Relaxed structures: ScSb3Se6

Biaxial strain was applied to ScSb3Se6 in the (0001) plane. Positive strain is tensile. Indices refer to the conventional cell of the ordered crystal (R-3m). The atoms and the rest of the lattice relaxed, so that the only stress is the imposed one.

ScSb3Se6 (R-3m), -1% biaxial strain in the (0001) plane, relaxed in r2SCAN+rVV10 (VASP):
{"group": "R-3m", "cell": {"a": 3.948, "c": 116.858}, "sites": [["Sb", "6c", 0, 0, 0.026], ["Sb", "6c", 0, 0, 0.2252], ["Sb", "6c", 0, 0, 0.4741], ["Sc", "6c", 0, 0, 0.2758], ["Se", "6c", 0, 0, 0.0687], ["Se", "6c", 0, 0, 0.1245], ["Se", "6c", 0, 0, 0.179], ["Se", "6c", 0, 0, 0.3206], ["Se", "6c", 0, 0, 0.3761], ["Se", "6c", 0, 0, 0.428]]}

ScSb3Se6 (R-3m), -1% biaxial strain in the (0001) plane, relaxed in rev-vdW-DF2 (VASP):
{"group": "R-3m", "cell": {"a": 3.962, "c": 115.755}, "sites": [["Sb", "6c", 0, 0, 0.0258], ["Sb", "6c", 0, 0, 0.2253], ["Sb", "6c", 0, 0, 0.4745], ["Sc", "6c", 0, 0, 0.2757], ["Se", "6c", 0, 0, 0.0689], ["Se", "6c", 0, 0, 0.1247], ["Se", "6c", 0, 0, 0.1782], ["Se", "6c", 0, 0, 0.3212], ["Se", "6c", 0, 0, 0.3762], ["Se", "6c", 0, 0, 0.4275]]}

ScSb3Se6 (R-3m), -0.5% biaxial strain in the (0001) plane, relaxed in r2SCAN+rVV10 (VASP):
{"group": "R-3m", "cell": {"a": 3.968, "c": 116.359}, "sites": [["Sb", "6c", 0, 0, 0.026], ["Sb", "6c", 0, 0, 0.2252], ["Sb", "6c", 0, 0, 0.4741], ["Sc", "6c", 0, 0, 0.2757], ["Se", "6c", 0, 0, 0.0686], ["Se", "6c", 0, 0, 0.1245], ["Se", "6c", 0, 0, 0.1789], ["Se", "6c", 0, 0, 0.3206], ["Se", "6c", 0, 0, 0.3761], ["Se", "6c", 0, 0, 0.428]]}

ScSb3Se6 (R-3m), -0.5% biaxial strain in the (0001) plane, relaxed in rev-vdW-DF2 (VASP):
{"group": "R-3m", "cell": {"a": 3.982, "c": 115.248}, "sites": [["Sb", "6c", 0, 0, 0.0254], ["Sb", "6c", 0, 0, 0.2747], ["Sb", "6c", 0, 0, 0.4742], ["Sc", "6c", 0, 0, 0.2243], ["Se", "6c", 0, 0, 0.0724], ["Se", "6c", 0, 0, 0.1238], ["Se", "6c", 0, 0, 0.1788], ["Se", "6c", 0, 0, 0.3219], ["Se", "6c", 0, 0, 0.3753], ["Se", "6c", 0, 0, 0.4312]]}

ScSb3Se6 (R-3m), +0.5% biaxial strain in the (0001) plane, relaxed in r2SCAN+rVV10 (VASP):
{"group": "R-3m", "cell": {"a": 4.008, "c": 115.335}, "sites": [["Sb", "6c", 0, 0, 0.0259], ["Sb", "6c", 0, 0, 0.2251], ["Sb", "6c", 0, 0, 0.4742], ["Sc", "6c", 0, 0, 0.2757], ["Se", "6c", 0, 0, 0.0685], ["Se", "6c", 0, 0, 0.1246], ["Se", "6c", 0, 0, 0.1789], ["Se", "6c", 0, 0, 0.3207], ["Se", "6c", 0, 0, 0.3761], ["Se", "6c", 0, 0, 0.4281]]}

ScSb3Se6 (R-3m), +0.5% biaxial strain in the (0001) plane, relaxed in rev-vdW-DF2 (VASP):
{"group": "R-3m", "cell": {"a": 4.022, "c": 114.238}, "sites": [["Sb", "6c", 0, 0, 0.0257], ["Sb", "6c", 0, 0, 0.2252], ["Sb", "6c", 0, 0, 0.4746], ["Sc", "6c", 0, 0, 0.2757], ["Se", "6c", 0, 0, 0.0687], ["Se", "6c", 0, 0, 0.1248], ["Se", "6c", 0, 0, 0.1781], ["Se", "6c", 0, 0, 0.3212], ["Se", "6c", 0, 0, 0.3762], ["Se", "6c", 0, 0, 0.4277]]}

ScSb3Se6 (R-3m), +1% biaxial strain in the (0001) plane, relaxed in r2SCAN+rVV10 (VASP):
{"group": "R-3m", "cell": {"a": 4.028, "c": 114.824}, "sites": [["Sb", "6c", 0, 0, 0.0259], ["Sb", "6c", 0, 0, 0.2251], ["Sb", "6c", 0, 0, 0.4742], ["Sc", "6c", 0, 0, 0.2758], ["Se", "6c", 0, 0, 0.0684], ["Se", "6c", 0, 0, 0.1246], ["Se", "6c", 0, 0, 0.1789], ["Se", "6c", 0, 0, 0.3207], ["Se", "6c", 0, 0, 0.3761], ["Se", "6c", 0, 0, 0.4281]]}

ScSb3Se6 (R-3m), +1% biaxial strain in the (0001) plane, relaxed in rev-vdW-DF2 (VASP):
{"group": "R-3m", "cell": {"a": 4.042, "c": 113.662}, "sites": [["Sb", "6c", 0, 0, 0.0253], ["Sb", "6c", 0, 0, 0.2748], ["Sb", "6c", 0, 0, 0.4743], ["Sc", "6c", 0, 0, 0.2244], ["Se", "6c", 0, 0, 0.0723], ["Se", "6c", 0, 0, 0.1238], ["Se", "6c", 0, 0, 0.1788], ["Se", "6c", 0, 0, 0.3219], ["Se", "6c", 0, 0, 0.3752], ["Se", "6c", 0, 0, 0.4313]]}

ScSb3Se6 (R-3m), +1% biaxial strain in the (0001) plane, other dimensions held, relaxed in r2SCAN+rVV10 (VASP):
{"group": "R-3m", "cell": {"a": 4.028, "c": 115.827}, "sites": [["Sb", "6c", 0, 0, 0.0261], ["Sb", "6c", 0, 0, 0.225], ["Sb", "6c", 0, 0, 0.4742], ["Sc", "6c", 0, 0, 0.2757], ["Se", "6c", 0, 0, 0.0684], ["Se", "6c", 0, 0, 0.1247], ["Se", "6c", 0, 0, 0.179], ["Se", "6c", 0, 0, 0.3204], ["Se", "6c", 0, 0, 0.3762], ["Se", "6c", 0, 0, 0.4284]]}

ScSb3Se6 (R-3m), +1% biaxial strain in the (0001) plane, other dimensions held, relaxed in rev-vdW-DF2 (VASP):
{"group": "R-3m", "cell": {"a": 4.042, "c": 114.742}, "sites": [["Sb", "6c", 0, 0, 0.0254], ["Sb", "6c", 0, 0, 0.275], ["Sb", "6c", 0, 0, 0.4741], ["Sc", "6c", 0, 0, 0.2244], ["Se", "6c", 0, 0, 0.072], ["Se", "6c", 0, 0, 0.1237], ["Se", "6c", 0, 0, 0.1791], ["Se", "6c", 0, 0, 0.3218], ["Se", "6c", 0, 0, 0.3751], ["Se", "6c", 0, 0, 0.4314]]}
